Relaxed structures: Zr3TaSe8

One point defect at a time was put into a sheet of Zr3TaSe8: Se vacancy (site 1 of 4); Se vacancy (site 3 of 4); Zr vacancy (site 2 of 2). The perfect cell has 36 atoms. Its lattice was held, and the atoms relaxed.

A sheet of Zr3TaSe8, relaxed in r2SCAN+D3(BJ):
36
Lattice="11.1196 0 0 0 12.8729 0 0 0 16.2715" pbc="T T F"
Se 1.853 1.103 6.537
Se 5.56 1.103 6.537
Se 9.266 1.103 6.537
Se 0 10.701 6.524
Se 3.707 10.701 6.524
Se 7.413 10.701 6.524
Se 0 4.381 6.553
Se 3.707 4.381 6.553
Se 7.413 4.381 6.553
Se 1.853 7.416 6.571
Se 5.56 7.416 6.571
Se 9.266 7.416 6.571
Zr 0 0 8.136
Zr 3.707 0 8.136
Zr 7.413 0 8.136
Zr 1.853 3.243 8.149
Zr 5.56 3.243 8.149
Zr 9.266 3.243 8.149
Ta 0 6.436 8.136
Ta 3.707 6.436 8.136
Ta 7.413 6.436 8.136
Zr 1.853 9.63 8.123
Zr 5.56 9.63 8.123
Zr 9.266 9.63 8.123
Se 0 2.172 9.747
Se 3.707 2.172 9.747
Se 7.413 2.172 9.747
Se 1.853 5.456 9.701
Se 5.56 5.456 9.701
Se 9.266 5.456 9.701
Se 0 8.492 9.718
Se 3.707 8.492 9.718
Se 7.413 8.492 9.718
Se 1.853 11.77 9.734
Se 5.56 11.77 9.734
Se 9.266 11.77 9.734

A neutral Se vacancy (site 1 of 4) in a sheet of Zr3TaSe8, 36-atom cell, relaxed in r2SCAN:
35
Lattice="11.1707 0 0 0 12.9306 0 0 0 16.2715" pbc="T T F"
Se 1.862 1.117 6.527
Se 5.719 1.197 6.466
Se 9.175 1.197 6.466
Se 1.862 7.209 6.526
Se 5.642 7.48 6.529
Se 9.252 7.48 6.529
Se 3.784 4.388 6.592
Se 7.447 4.384 6.582
Se 11.11 4.388 6.592
Se 0.086 10.77 6.633
Se 3.638 10.77 6.633
Se 7.447 10.783 6.565
Zr 3.924 0.178 7.875
Zr 10.97 0.178 7.875
Zr 1.862 9.228 7.909
Zr 5.608 9.662 8.126
Zr 9.287 9.662 8.126
Zr 1.862 3.345 8.206
Zr 5.658 3.356 8.249
Zr 9.236 3.356 8.249
Ta 4.055 6.381 8.166
Ta 7.447 6.439 8.188
Ta 10.839 6.381 8.166
Zr 7.447 0.033 8.258
Se 1.862 5.512 9.605
Se 0.017 2.081 9.697
Se 3.706 2.081 9.697
Se 0.011 8.518 9.668
Se 3.712 8.518 9.668
Se 7.447 8.574 9.746
Se 5.473 11.887 9.684
Se 9.421 11.887 9.684
Se 7.447 2.187 9.861
Se 5.629 5.461 9.894
Se 9.265 5.461 9.894

A neutral Se vacancy (site 1 of 4) in a sheet of Zr3TaSe8, 36-atom cell, relaxed in PBEsol:
35
Lattice="10.9451 0 0 0 12.6617 0 0 0 16.2715" pbc="T T F"
Se 1.824 1.102 6.49
Se 5.609 1.179 6.461
Se 8.985 1.179 6.461
Se 1.824 7.041 6.524
Se 5.537 7.321 6.505
Se 9.057 7.321 6.505
Se 7.297 10.573 6.536
Se 3.711 4.294 6.567
Se 7.297 4.284 6.573
Se 10.883 4.294 6.567
Se 0.077 10.546 6.583
Se 3.572 10.546 6.583
Zr 3.833 0.17 7.889
Zr 10.761 0.17 7.889
Zr 1.824 9.054 7.908
Zr 5.486 9.465 8.116
Zr 9.107 9.465 8.116
Zr 1.824 3.266 8.187
Ta 3.959 6.246 8.17
Ta 10.635 6.246 8.17
Ta 7.297 6.324 8.191
Zr 7.297 0.013 8.265
Zr 5.548 3.272 8.259
Zr 9.046 3.272 8.259
Se 1.824 5.406 9.621
Se 0.022 2.031 9.724
Se 3.626 2.031 9.724
Se 0.021 8.357 9.687
Se 3.628 8.357 9.687
Se 5.352 11.634 9.713
Se 9.241 11.634 9.713
Se 7.297 8.4 9.762
Se 7.297 2.141 9.896
Se 5.514 5.352 9.914
Se 9.079 5.352 9.914

A neutral Se vacancy (site 3 of 4) in a sheet of Zr3TaSe8, 36-atom cell, relaxed in r2SCAN:
35
Lattice="11.1707 0 0 0 12.9306 0 0 0 16.2715" pbc="T T F"
Se 5.585 7.577 6.323
Se 3.843 10.903 6.436
Se 7.328 10.903 6.436
Se 0 4.14 6.476
Se 0 10.766 6.502
Se 1.888 1.153 6.649
Se 9.283 1.153 6.649
Se 3.733 4.359 6.642
Se 7.438 4.359 6.642
Se 1.831 7.437 6.635
Se 9.34 7.437 6.635
Se 5.585 1.117 6.651
Ta 0 6.11 7.815
Zr 2.085 9.789 7.81
Zr 9.085 9.789 7.81
Ta 4.131 6.482 8.115
Ta 7.039 6.482 8.115
Zr 5.585 9.547 8.14
Zr 0 0.008 8.17
Zr 5.585 3.39 8.241
Zr 3.787 0.059 8.274
Zr 7.384 0.059 8.274
Zr 1.954 3.226 8.327
Zr 9.217 3.226 8.327
Se 1.777 5.604 9.558
Se 9.393 5.604 9.558
Se 3.615 8.557 9.608
Se 7.556 8.557 9.608
Se 1.85 11.665 9.665
Se 9.321 11.665 9.665
Se 0 2.11 9.815
Se 5.585 11.791 9.806
Se 3.728 2.176 9.911
Se 7.443 2.176 9.911
Se 5.585 5.444 9.95

A neutral Se vacancy (site 3 of 4) in a sheet of Zr3TaSe8, 36-atom cell, relaxed in PBEsol:
35
Lattice="10.9451 0 0 0 12.6617 0 0 0 16.2715" pbc="T T F"
Se 0 4.031 6.435
Se 5.473 7.391 6.385
Se 3.754 10.669 6.433
Se 7.191 10.669 6.433
Se 0 10.519 6.522
Se 1.844 1.109 6.607
Se 5.473 1.086 6.608
Se 9.101 1.109 6.607
Se 3.657 4.271 6.583
Se 7.288 4.271 6.583
Se 1.801 7.298 6.582
Se 9.144 7.298 6.582
Ta 0 5.977 7.807
Zr 2.049 9.578 7.885
Zr 8.896 9.578 7.885
Ta 3.896 6.359 8.096
Ta 7.049 6.359 8.096
Zr 5.473 3.284 8.224
Zr 5.473 9.412 8.159
Zr 0 12.646 8.184
Zr 3.707 0.055 8.269
Zr 7.238 0.055 8.269
Zr 1.909 3.139 8.284
Zr 9.036 3.139 8.284
Se 1.735 5.491 9.583
Se 9.211 5.491 9.583
Se 3.566 8.377 9.686
Se 7.379 8.377 9.686
Se 1.821 11.44 9.725
Se 9.124 11.44 9.725
Se 0 2.082 9.823
Se 3.658 2.148 9.915
Se 7.287 2.148 9.915
Se 5.473 5.372 9.856
Se 5.473 11.553 9.853

A neutral Zr vacancy (site 2 of 2) in a sheet of Zr3TaSe8, 36-atom cell, relaxed in r2SCAN:
35
Lattice="11.1707 0 0 0 12.9306 0 0 0 16.2715" pbc="T T F"
Se 1.902 1.136 6.537
Se 5.585 1.083 6.541
Se 9.268 1.136 6.537
Se 0 10.585 6.481
Se 3.734 10.739 6.541
Se 7.436 10.739 6.541
Se 0 4.427 6.565
Se 3.725 4.427 6.578
Se 7.445 4.427 6.578
Se 1.854 7.448 6.598
Se 9.317 7.448 6.598
Se 5.585 7.48 6.621
Zr 3.618 0 8.136
Zr 7.553 0 8.136
Zr 1.808 3.115 8.124
Zr 9.362 3.115 8.124
Zr 5.585 3.191 8.087
Ta 0 6.465 8.136
Ta 3.683 6.465 8.136
Ta 7.488 6.465 8.136
Zr 1.808 9.816 8.148
Zr 9.362 9.816 8.148
Zr 5.585 9.739 8.185
Se 3.734 2.191 9.731
Se 7.436 2.191 9.731
Se 1.854 5.482 9.674
Se 5.585 5.45 9.65
Se 9.317 5.482 9.674
Se 0 8.504 9.707
Se 3.725 8.503 9.694
Se 7.445 8.503 9.694
Se 1.902 11.794 9.734
Se 5.585 11.847 9.73
Se 9.268 11.794 9.734
Se 0 2.346 9.791

A neutral Zr vacancy (site 2 of 2) in a sheet of Zr3TaSe8, 36-atom cell, relaxed in PBEsol:
35
Lattice="10.9451 0 0 0 12.6617 0 0 0 16.2715" pbc="T T F"
Se 1.842 1.097 6.537
Se 5.473 1.067 6.515
Se 9.103 1.097 6.537
Se 0 4.328 6.535
Se 3.65 4.325 6.544
Se 7.296 4.325 6.544
Se 0 10.39 6.474
Se 3.66 10.519 6.518
Se 7.285 10.519 6.518
Se 1.812 7.314 6.566
Se 5.473 7.328 6.594
Se 9.133 7.314 6.566
Zr 3.572 0 8.136
Zr 7.373 0 8.136
Zr 1.779 3.074 8.122
Zr 9.166 3.074 8.122
Zr 5.473 3.162 8.101
Ta 0 6.331 8.136
Ta 3.593 6.331 8.136
Ta 7.352 6.331 8.136
Zr 1.779 9.588 8.149
Zr 9.166 9.588 8.149
Zr 5.473 9.5 8.171
Se 1.812 5.348 9.706
Se 5.473 5.334 9.677
Se 9.133 5.348 9.706
Se 0 8.334 9.736
Se 3.65 8.337 9.727
Se 7.296 8.337 9.727
Se 1.842 11.565 9.734
Se 9.103 11.565 9.734
Se 3.66 2.142 9.753
Se 7.285 2.142 9.753
Se 0 2.272 9.798
Se 5.473 11.594 9.757

A neutral Zr vacancy (site 2 of 2) in a sheet of Zr3TaSe8, 36-atom cell, relaxed in r2SCAN+D3(BJ):
35
Lattice="11.1196 0 0 0 12.8729 0 0 0 16.2715" pbc="T T F"
Se 1.884 1.125 6.536
Se 5.56 1.079 6.536
Se 9.236 1.125 6.536
Se 0 10.55 6.476
Se 3.717 10.693 6.535
Se 7.402 10.693 6.535
Se 0 4.404 6.56
Se 3.706 4.405 6.572
Se 7.413 4.405 6.572
Se 1.845 7.419 6.593
Se 5.56 7.448 6.616
Se 9.274 7.419 6.593
Zr 3.602 0 8.136
Zr 7.518 0 8.136
Zr 1.799 3.102 8.126
Zr 9.321 3.102 8.126
Zr 5.56 3.181 8.088
Ta 0 6.436 8.136
Ta 3.664 6.436 8.136
Ta 7.455 6.436 8.136
Zr 1.799 9.771 8.145
Zr 9.321 9.771 8.145
Zr 5.56 9.692 8.184
Se 3.717 2.18 9.737
Se 7.402 2.18 9.737
Se 5.56 5.424 9.656
Se 1.845 5.454 9.679
Se 9.274 5.454 9.679
Se 0 8.469 9.711
Se 3.706 8.468 9.7
Se 7.413 8.468 9.7
Se 1.884 11.748 9.736
Se 9.236 11.748 9.736
Se 5.56 11.794 9.736
Se 0 2.323 9.795
